Relaxed structures: Mg2CdZn2O5

In Mg2CdZn2O5, every Cd atom was replaced by Ge, Sn or Hg. Each began in the structure of Mg2CdZn2O5, and the atoms and the lattice relaxed within its symmetry.

Mg2CdZn2O5 (R3m), relaxed in PW91 (SIESTA):
{"group": "R3m", "cell": {"a": 3.332, "c": 41.264}, "sites": [["Cd", "3a", 0, 0, 0.9985], ["Mg", "3a", 0, 0, 0.4046], ["Mg", "3a", 0, 0, 0.5962], ["O", "3a", 0, 0, 0.15], ["O", "3a", 0, 0, 0.3564], ["O", "3a", 0, 0, 0.5478], ["O", "3a", 0, 0, 0.7528], ["O", "3a", 0, 0, 0.9444], ["Zn", "3a", 0, 0, 0.1983], ["Zn", "3a", 0, 0, 0.801]]}

Mg2GeZn2O5 (R3m), unstable to distortion according to a learned potential, relaxed in PW91 (SIESTA):
{"group": "R3m", "cell": {"a": 3.302, "c": 42.004}, "sites": [["Ge", "3a", 0, 0, 0.9991], ["Mg", "3a", 0, 0, 0.4066], ["Mg", "3a", 0, 0, 0.5946], ["O", "3a", 0, 0, 0.1498], ["O", "3a", 0, 0, 0.358], ["O", "3a", 0, 0, 0.5463], ["O", "3a", 0, 0, 0.7535], ["O", "3a", 0, 0, 0.9422], ["Zn", "3a", 0, 0, 0.1981], ["Zn", "3a", 0, 0, 0.8019]]}

Mg2SnZn2O5 (R3m), unstable to distortion according to a learned potential, relaxed in PW91 (SIESTA):
{"group": "R3m", "cell": {"a": 3.314, "c": 42.892}, "sites": [["Mg", "3a", 0, 0, 0.4077], ["Mg", "3a", 0, 0, 0.5913], ["O", "3a", 0, 0, 0.0604], ["O", "3a", 0, 0, 0.2448], ["O", "3a", 0, 0, 0.4549], ["O", "3a", 0, 0, 0.6387], ["O", "3a", 0, 0, 0.85], ["Sn", "3a", 0, 0, 0.0021], ["Zn", "3a", 0, 0, 0.1974], ["Zn", "3a", 0, 0, 0.8027]]}

Mg2HgZn2O5 (R3m), relaxed in PW91 (SIESTA):
{"group": "R3m", "cell": {"a": 3.325, "c": 41.861}, "sites": [["Hg", "3a", 0, 0, 0.9965], ["Mg", "3a", 0, 0, 0.4058], ["Mg", "3a", 0, 0, 0.5952], ["O", "3a", 0, 0, 0.1506], ["O", "3a", 0, 0, 0.3584], ["O", "3a", 0, 0, 0.5476], ["O", "3a", 0, 0, 0.7541], ["O", "3a", 0, 0, 0.9424], ["Zn", "3a", 0, 0, 0.1981], ["Zn", "3a", 0, 0, 0.8015]]}

Mg2GeZn2O5 (R3m), held on the lattice of Mg2CdZn2O5, relaxed in PBE (VASP):
{"group": "R3m", "cell": {"a": 3.323, "c": 41.228}, "sites": [["Ge", "3a", 0, 0, 0.0004], ["Mg", "3a", 0, 0, 0.4049], ["Mg", "3a", 0, 0, 0.5934], ["O", "3a", 0, 0, 0.0581], ["O", "3a", 0, 0, 0.2472], ["O", "3a", 0, 0, 0.4536], ["O", "3a", 0, 0, 0.6424], ["O", "3a", 0, 0, 0.8505], ["Zn", "3a", 0, 0, 0.1981], ["Zn", "3a", 0, 0, 0.8014]]}

Mg2GeZn2O5 (R3m), held on the lattice of Mg2CdZn2O5, relaxed in PW91 (SIESTA):
{"group": "R3m", "cell": {"a": 3.331, "c": 41.25}, "sites": [["Ge", "3a", 0, 0, 0.0006], ["Mg", "3a", 0, 0, 0.4051], ["Mg", "3a", 0, 0, 0.5931], ["O", "3a", 0, 0, 0.058], ["O", "3a", 0, 0, 0.2468], ["O", "3a", 0, 0, 0.454], ["O", "3a", 0, 0, 0.6423], ["O", "3a", 0, 0, 0.8506], ["Zn", "3a", 0, 0, 0.1979], ["Zn", "3a", 0, 0, 0.8016]]}
